Relaxed structures: Mg14InSn

One point defect at a time was put into Mg14InSn: Mg vacancy (site 1 of 5); N interstitial. The perfect cell has 32 atoms. Its lattice was held, and the atoms relaxed.

A neutral Mg vacancy (site 1 of 5) in Mg14InSn (P4/mmm), 32-atom cell, relaxed in r2SCAN:
{"group": "I4/mmm", "cell": {"a": 8.922, "c": 18.125}, "sites": [["In", "4e", 0, 0, 0.2489], ["Mg", "2b", 0, 0, 0.5], ["Mg", "4c", 0, 0.5, 0], ["Mg", "8f", 0.25, 0.25, 0.25], ["Mg", "8h", 0.2469, 0.2469, 0], ["Mg", "16n", 0, 0.2495, 0.3741], ["Mg", "16n", 0, 0.2507, 0.1264], ["Sn", "4d", 0, 0.5, 0.25]]}

A neutral Mg vacancy (site 1 of 5) in Mg14InSn (P4/mmm), 32-atom cell, relaxed in PBEsol:
{"group": "I4/mmm", "cell": {"a": 8.914, "c": 18.085}, "sites": [["In", "4e", 0, 0, 0.2493], ["Mg", "2b", 0, 0, 0.5], ["Mg", "4c", 0, 0.5, 0], ["Mg", "8f", 0.25, 0.25, 0.25], ["Mg", "8h", 0.2461, 0.2461, 0], ["Mg", "16n", 0, 0.2495, 0.1261], ["Mg", "16n", 0, 0.2497, 0.3743], ["Sn", "4d", 0, 0.5, 0.25]]}

A neutral N interstitial in Mg14InSn (P4/mmm), 32-atom cell, relaxed in r2SCAN:
{"group": "Fmm2", "cell": {"a": 12.617, "b": 12.617, "c": 18.125}, "sites": [["In", "8d", 0.2451, 0, 0.4999], ["Mg", "4a", 0, 0, 0.2469], ["Mg", "4a", 0, 0, 0.4976], ["Mg", "4a", 0, 0, 0.7534], ["Mg", "4a", 0, 0, 0.9919], ["Mg", "8b", 0.25, 0.25, 0.2492], ["Mg", "8b", 0.25, 0.25, 0.4965], ["Mg", "8c", 0, 0.2435, 0.2457], ["Mg", "8d", 0.2439, 0, 0.2458], ["Mg", "16e", 0.1207, 0.1203, 0.8738], ["Mg", "16e", 0.1249, 0.1242, 0.1185], ["Mg", "16e", 0.1251, 0.1249, 0.6233], ["Mg", "16e", 0.1261, 0.1255, 0.3739], ["N", "4a", 0, 0, 0.873], ["Sn", "8c", 0, 0.2464, 0.4993]]}

A neutral N interstitial in Mg14InSn (P4/mmm), 32-atom cell, relaxed in PBEsol:
{"group": "Fmm2", "cell": {"a": 12.606, "b": 12.606, "c": 18.085}, "sites": [["In", "8d", 0.2454, 0, 0.4998], ["Mg", "4a", 0, 0, 0.2471], ["Mg", "4a", 0, 0, 0.4972], ["Mg", "4a", 0, 0, 0.7524], ["Mg", "4a", 0, 0, 0.9922], ["Mg", "8b", 0.25, 0.25, 0.2491], ["Mg", "8b", 0.25, 0.25, 0.4967], ["Mg", "8c", 0, 0.2439, 0.2459], ["Mg", "8d", 0.2444, 0, 0.246], ["Mg", "16e", 0.1211, 0.1208, 0.8739], ["Mg", "16e", 0.1249, 0.1242, 0.1188], ["Mg", "16e", 0.1252, 0.1248, 0.6232], ["Mg", "16e", 0.1261, 0.1254, 0.3737], ["N", "4a", 0, 0, 0.8722], ["Sn", "8c", 0, 0.2465, 0.4993]]}
